Relaxed structures: ScAlB2N4

One point defect at a time was put into ScAlB2N4: N vacancy (site 3 of 4); Al vacancy. The perfect cell has 32 atoms. Its lattice was held, and the atoms relaxed.

A neutral Al vacancy in ScAlB2N4 (Pm), 32-atom cell, spin-polarized, relaxed in PBEsol (Quantum ESPRESSO):
31
Lattice="0 5.2653 4.3292 0 -5.4413 4.5245 5.7392 -0.088 4.4268" pbc="T T T"
Al 1.435 -0.656 2.041
B 0.037 2.127 2.135
N 0.047 2.525 3.641
N 1.435 -0.909 4.004
N 4.358 -0.783 4.137
Sc 0.036 0.507 4.326
Sc 2.834 0.507 4.326
B 1.435 3.055 4.327
Sc 0.064 -4.743 4.418
B 1.435 -2.332 4.458
N 1.435 -2.995 5.833
N 1.435 2.702 5.912
N 4.324 2.766 5.879
N 4.285 -2.587 5.977
N 5.652 0.444 6.506
N 2.878 0.597 6.457
N 2.957 -4.909 6.603
Al 4.182 -0.744 6.621
B 2.873 2.136 6.567
B 2.833 -3.314 6.659
N 2.933 2.497 8.056
N 2.823 -2.916 8.165
N 5.675 -2.856 8.154
N 4.25 -0.871 8.564
Sc 2.805 0.522 8.748
B 4.345 2.992 8.742
B 4.264 -2.362 8.84
N 1.435 -0.884 8.887
N 5.731 0.509 10.884
Al 4.426 -0.832 11.048
B 5.736 2.049 10.993
